Relaxed structures: RuSi

The amount of Fe in RuSi was varied, by putting it in place of one Ru atom in cells of 32, 16 and 8 atoms. In each cell the atoms and the lattice relaxed.

Fe substituting for Ru in RuSi (P213), 6.25% Fe, relaxed in PBE (VASP):
{"group": "R3", "cell": {"a": 13.345, "c": 8.18}, "sites": [["Fe", "3a", 0, 0, 0.3801], ["Ru", "9b", 0.0002, 0.4995, 0.3796], ["Ru", "9b", 0.043, 0.7069, 0.207], ["Ru", "9b", 0.0434, 0.2048, 0.2073], ["Ru", "9b", 0.1264, 0.0034, 0.8738], ["Ru", "9b", 0.165, 0.4583, 0.2048], ["Si", "3a", 0, 0, 0.0937], ["Si", "9b", 0.0242, 0.388, 0.6379], ["Si", "9b", 0.025, 0.8887, 0.636], ["Si", "9b", 0.0293, 0.8084, 0.9701], ["Si", "9b", 0.1669, 0.3341, 0.4209], ["Si", "9b", 0.1903, 0.1402, 0.3046]]}

Fe substituting for Ru in RuSi (P213), 12.5% Fe, relaxed in PBE (VASP):
{"group": "R3", "cell": {"a": 6.649, "c": 16.314}, "sites": [["Fe", "3a", 0, 0, 0.0651], ["Ru", "3a", 0, 0, 0.5652], ["Ru", "9b", 0.0839, 0.4143, 0.4775], ["Ru", "9b", 0.0875, 0.4089, 0.9787], ["Si", "3a", 0, 0, 0.4193], ["Si", "3a", 0, 0, 0.9214], ["Si", "9b", 0.0496, 0.6152, 0.3604], ["Si", "9b", 0.0503, 0.7779, 0.1931]]}

Fe substituting for Ru in RuSi (P213), 25% Fe, relaxed in PBE (VASP):
{"group": "R3", "cell": {"a": 6.6, "c": 8.119}, "sites": [["Fe", "3a", 0, 0, 0.37], ["Ru", "9b", 0.0849, 0.6752, 0.5443], ["Si", "3a", 0, 0, 0.6565], ["Si", "9b", 0.0515, 0.2811, 0.1135]]}
